Computed properties of Ga3AlPSb3 (Pmm2)

The starting structure is that of GaSb (F-43m), with 1/4 of the Sb replaced by P and 1/4 of the Ga replaced by Al in one ordered arrangement.

Method
We optimised the atoms and lattice with plane-wave r2SCAN in our DFT code, keeping the symmetry. For comparison we relaxed it with the hybrid HSE06 (our DFT code) and PBEsol (our DFT code).

Computing times, on virtual CPUs of a shared AMD EPYC server
Method | k-points | One run
r2SCAN (our DFT code) | 9×9×3 | 1.7 min on 1 CPU
r2SCAN (VASP) | 9×9×3 | not given
PBEsol (our DFT code) | 9×9×3 | 86 s on 1 CPU
TASK (VASP) | 9×9×3 | not given
r2SCAN+SOC (our DFT code) | 9×9×3 | 1.9 min on 2 CPUs
HSE12s+SOC (our DFT code) | 5×5×2 | 3.8 min on 6 CPUs
HSE06 (our DFT code) | 9×9×3 | 75 s on 8 CPUs
One run is the wall time to compute the 8-atom cell from scratch, at fixed geometry with those k-points, plus any analysis of its bands, orbitals and charges, which differs between methods.

Spin-orbit coupling is left out of the properties listed below, though the crystal holds Sb. The formation energy's elemental references include orthorhombic P. The hardness isn't simulated, but is estimated as 0.151 times the shear modulus, by Teter's empirical rule. In tests on known covalent crystals, that was typically within 20% of the measured hardness, and at times 50% off. It leaves out the hardening of real samples by alloying, dopants and other defects.

Structure
The crystal is orthorhombic (Pmm2). Its primitive cell in POSCAR format:
Ga3AlPSb3
1.0
4.2201 0 0
0 4.2278 0
0 0 11.9248
Al P Ga Sb
1 1 3 3
Direct
0.5 0.5 0.7303
0 0.5 0.6258
0 0 0.994
0 0 0.5184
0.5 0.5 0.2564
0.5 0 0.863
0.5 0 0.3871
0 0.5 0.1251

Properties
Band gap (eV): r2SCAN gives 0.44, HSE06 gives 0.78, PBEsol gives 0.12
Formation energy (eV/atom): r2SCAN gives −0.286, HSE06 gives −0.296, PBEsol gives −0.168
Volume per atom (Å³): r2SCAN gives 26.59, HSE06 gives 26.64, PBEsol gives 26.33
Bulk modulus (GPa): PBEsol gives 58
Vickers hardness estimate (GPa): PBEsol gives 5.1

In r2SCAN the gap is indirect; the valence edge is mainly Sb p.

Stability
At 0 K, PBEsol finds no imaginary vibration at the zone centre.